Relaxed structures: TiSe

Superlattices of TiSe and TiS were built with (0001) interfaces. Each has n planes of Se and then n of S, and n was varied. Each stands free: its atoms and lattice relaxed, so the two kinds of layer share one in-plane lattice. The two pure crystals are given unstrained, in the same structure.

TiSe (P63/mmc), relaxed in r2SCAN (our DFT code):
{"group": "P6_3/mmc", "cell": {"a": 3.427, "c": 6.747}, "sites": [["Se", "2c", "1/3", "2/3", 0.25], ["Ti", "2a", 0, 0, 0]]}

TiSe (P63/mmc), relaxed in LDA (GPAW):
{"group": "P6_3/mmc", "cell": {"a": 3.331, "c": 6.688}, "sites": [["Se", "2c", "1/3", "2/3", 0.25], ["Ti", "2a", 0, 0, 0]]}

TiSe (P63/mmc), relaxed in N12 (VASP):
{"group": "P6_3/mmc", "cell": {"a": 3.32, "c": 6.748}, "sites": [["Se", "2c", "1/3", "2/3", 0.25], ["Ti", "2a", 0, 0, 0]]}

TiSe (P63/mmc), relaxed in r2SCAN+rVV10 (VASP):
{"group": "P6_3/mmc", "cell": {"a": 3.41, "c": 6.76}, "sites": [["Se", "2c", "1/3", "2/3", 0.25], ["Ti", "2a", 0, 0, 0]]}

TiSe (P63/mmc), relaxed in HSE06 (our DFT code):
{"group": "P6_3/mmc", "cell": {"a": 3.366, "c": 6.786}, "sites": [["Se", "2c", "1/3", "2/3", 0.25], ["Ti", "2a", 0, 0, 0]]}

Ti2SeS (P-6m2), 1 + 1 superlattice, relaxed in r2SCAN (our DFT code):
{"group": "P-6m2", "cell": {"a": 3.342, "c": 6.599}, "sites": [["S", "1a", 0, 0, 0], ["Se", "1d", "1/3", "2/3", 0.5], ["Ti", "2i", "2/3", "1/3", 0.2373]]}

Ti2SeS (P-6m2), 1 + 1 superlattice, relaxed in PBEsol (Quantum ESPRESSO):
{"group": "P-6m2", "cell": {"a": 3.276, "c": 6.599}, "sites": [["S", "1a", 0, 0, 0], ["Se", "1d", "1/3", "2/3", 0.5], ["Ti", "2i", "2/3", "1/3", 0.2368]]}

Ti2SeS (P-6m2), 1 + 1 superlattice, relaxed in LDA (GPAW):
{"group": "P-6m2", "cell": {"a": 3.253, "c": 6.539}, "sites": [["S", "1a", 0, 0, 0], ["Se", "1d", "1/3", "2/3", 0.5], ["Ti", "2i", "2/3", "1/3", 0.2371]]}

Ti2SeS (P-6m2), 1 + 1 superlattice, relaxed in N12 (VASP):
{"group": "P-6m2", "cell": {"a": 3.243, "c": 6.584}, "sites": [["S", "1a", 0, 0, 0], ["Se", "1d", "1/3", "2/3", 0.5], ["Ti", "2i", "2/3", "1/3", 0.2371]]}

Ti2SeS (P-6m2), 1 + 1 superlattice, relaxed in r2SCAN+rVV10 (VASP):
{"group": "P-6m2", "cell": {"a": 3.327, "c": 6.611}, "sites": [["S", "1a", 0, 0, 0], ["Se", "1d", "1/3", "2/3", 0.5], ["Ti", "2i", "2/3", "1/3", 0.2374]]}

Ti2SeS (P-6m2), 1 + 1 superlattice, relaxed in HSE06 (our DFT code):
{"group": "P-6m2", "cell": {"a": 3.285, "c": 6.634}, "sites": [["S", "1a", 0, 0, 0], ["Se", "1d", "1/3", "2/3", 0.5], ["Ti", "2i", "2/3", "1/3", 0.2375]]}

Ti2SeS (P-3m1), 2 + 2 superlattice, relaxed in r2SCAN (our DFT code):
{"group": "P-3m1", "cell": {"a": 3.348, "c": 13.161}, "sites": [["S", "2d", "1/3", "2/3", 0.8798], ["Se", "2d", "1/3", "2/3", 0.3701], ["Ti", "1a", 0, 0, 0], ["Ti", "1b", 0, 0, 0.5], ["Ti", "2c", 0, 0, 0.2384]]}

Ti2SeS (P-3m1), 2 + 2 superlattice, relaxed in PBEsol (Quantum ESPRESSO):
{"group": "P-3m1", "cell": {"a": 3.28, "c": 13.175}, "sites": [["S", "2d", "1/3", "2/3", 0.8799], ["Se", "2d", "1/3", "2/3", 0.3699], ["Ti", "1a", 0, 0, 0], ["Ti", "1b", 0, 0, 0.5], ["Ti", "2c", 0, 0, 0.2383]]}

Ti2SeS (P-3m1), 2 + 2 superlattice, relaxed in N12 (VASP):
{"group": "P-3m1", "cell": {"a": 3.245, "c": 13.156}, "sites": [["S", "2d", "1/3", "2/3", 0.8797], ["Se", "2d", "1/3", "2/3", 0.3701], ["Ti", "1a", 0, 0, 0], ["Ti", "1b", 0, 0, 0.5], ["Ti", "2c", 0, 0, 0.239]]}

Ti2SeS (P-3m1), 2 + 2 superlattice, relaxed in HSE06 (our DFT code):
{"group": "P-3m1", "cell": {"a": 3.288, "c": 13.249}, "sites": [["S", "2d", "1/3", "2/3", 0.8796], ["Se", "2d", "1/3", "2/3", 0.3702], ["Ti", "1a", 0, 0, 0], ["Ti", "1b", 0, 0, 0.5], ["Ti", "2c", 0, 0, 0.2393]]}

Ti2SeS (P-6m2), 3 + 3 superlattice, relaxed in r2SCAN (our DFT code):
{"group": "P-6m2", "cell": {"a": 3.348, "c": 19.738}, "sites": [["S", "1c", "1/3", "2/3", 0], ["S", "2g", 0, 0, 0.1601], ["Se", "1b", 0, 0, 0.5], ["Se", "2h", "1/3", "2/3", 0.3267], ["Ti", "2i", "2/3", "1/3", 0.0797], ["Ti", "2i", "2/3", "1/3", 0.2386], ["Ti", "2i", "2/3", "1/3", 0.4134]]}

Ti2SeS (P-6m2), 3 + 3 superlattice, relaxed in PBEsol (Quantum ESPRESSO):
{"group": "P-6m2", "cell": {"a": 3.281, "c": 19.753}, "sites": [["S", "1c", "1/3", "2/3", 0], ["S", "2g", 0, 0, 0.16], ["Se", "1b", 0, 0, 0.5], ["Se", "2h", "1/3", "2/3", 0.3266], ["Ti", "2i", "2/3", "1/3", 0.0798], ["Ti", "2i", "2/3", "1/3", 0.2386], ["Ti", "2i", "2/3", "1/3", 0.4134]]}

Ti2SeS (P-6m2), 3 + 3 superlattice, relaxed in N12 (VASP):
{"group": "P-6m2", "cell": {"a": 3.246, "c": 19.722}, "sites": [["S", "1c", "1/3", "2/3", 0], ["S", "2g", 0, 0, 0.1601], ["Se", "1b", 0, 0, 0.5], ["Se", "2h", "1/3", "2/3", 0.3268], ["Ti", "2i", "2/3", "1/3", 0.08], ["Ti", "2i", "2/3", "1/3", 0.2393], ["Ti", "2i", "2/3", "1/3", 0.4135]]}

Ti2SeS (P-6m2), 3 + 3 superlattice, relaxed in HSE06 (our DFT code):
{"group": "P-6m2", "cell": {"a": 3.289, "c": 19.865}, "sites": [["S", "1c", "1/3", "2/3", 0], ["S", "2g", 0, 0, 0.1603], ["Se", "1b", 0, 0, 0.5], ["Se", "2h", "1/3", "2/3", 0.327], ["Ti", "2i", "2/3", "1/3", 0.0802], ["Ti", "2i", "2/3", "1/3", 0.2394], ["Ti", "2i", "2/3", "1/3", 0.4138]]}

Ti2SeS (P-3m1), 4 + 4 superlattice, relaxed in r2SCAN (our DFT code):
{"group": "P-3m1", "cell": {"a": 3.35, "c": 26.297}, "sites": [["S", "2d", "1/3", "2/3", 0.0599], ["S", "2d", "1/3", "2/3", 0.8201], ["Se", "2d", "1/3", "2/3", 0.3048], ["Se", "2d", "1/3", "2/3", 0.5651], ["Ti", "1a", 0, 0, 0], ["Ti", "1b", 0, 0, 0.5], ["Ti", "2c", 0, 0, 0.1194], ["Ti", "2c", 0, 0, 0.2388], ["Ti", "2c", 0, 0, 0.3698]]}

Ti2SeS (P-3m1), 4 + 4 superlattice, relaxed in PBEsol (Quantum ESPRESSO):
{"group": "P-3m1", "cell": {"a": 3.281, "c": 26.337}, "sites": [["S", "2d", "1/3", "2/3", 0.0599], ["S", "2d", "1/3", "2/3", 0.8202], ["Se", "2d", "1/3", "2/3", 0.3047], ["Se", "2d", "1/3", "2/3", 0.5651], ["Ti", "1a", 0, 0, 0], ["Ti", "1b", 0, 0, 0.5], ["Ti", "2c", 0, 0, 0.1195], ["Ti", "2c", 0, 0, 0.2387], ["Ti", "2c", 0, 0, 0.3698]]}

Ti2SeS (P-3m1), 4 + 4 superlattice, relaxed in N12 (VASP):
{"group": "P-3m1", "cell": {"a": 3.246, "c": 26.303}, "sites": [["S", "2d", "1/3", "2/3", 0.0599], ["S", "2d", "1/3", "2/3", 0.8202], ["Se", "2d", "1/3", "2/3", 0.3049], ["Se", "2d", "1/3", "2/3", 0.565], ["Ti", "1a", 0, 0, 0], ["Ti", "1b", 0, 0, 0.5], ["Ti", "2c", 0, 0, 0.1197], ["Ti", "2c", 0, 0, 0.2391], ["Ti", "2c", 0, 0, 0.37]]}

Ti2SeS (P-3m1), 4 + 4 superlattice, relaxed in HSE06 (our DFT code):
{"group": "P-3m1", "cell": {"a": 3.289, "c": 26.489}, "sites": [["S", "2d", "1/3", "2/3", 0.06], ["S", "2d", "1/3", "2/3", 0.8197], ["Se", "2d", "1/3", "2/3", 0.3052], ["Se", "2d", "1/3", "2/3", 0.5649], ["Ti", "1a", 0, 0, 0], ["Ti", "1b", 0, 0, 0.5], ["Ti", "2c", 0, 0, 0.1201], ["Ti", "2c", 0, 0, 0.2396], ["Ti", "2c", 0, 0, 0.3702]]}

TiS (P63/mmc), relaxed in r2SCAN (our DFT code):
{"group": "P6_3/mmc", "cell": {"a": 3.266, "c": 6.417}, "sites": [["S", "2c", "1/3", "2/3", 0.25], ["Ti", "2a", 0, 0, 0]]}

TiS (P63/mmc), relaxed in N12 (VASP):
{"group": "P6_3/mmc", "cell": {"a": 3.174, "c": 6.389}, "sites": [["S", "2c", "1/3", "2/3", 0.25], ["Ti", "2a", 0, 0, 0]]}

TiS (P63/mmc), relaxed in r2SCAN+rVV10 (VASP):
{"group": "P6_3/mmc", "cell": {"a": 3.254, "c": 6.425}, "sites": [["S", "2c", "1/3", "2/3", 0.25], ["Ti", "2a", 0, 0, 0]]}

TiS (P63/mmc), relaxed in HSE06 (our DFT code):
{"group": "P6_3/mmc", "cell": {"a": 3.212, "c": 6.449}, "sites": [["S", "2c", "1/3", "2/3", 0.25], ["Ti", "2a", 0, 0, 0]]}
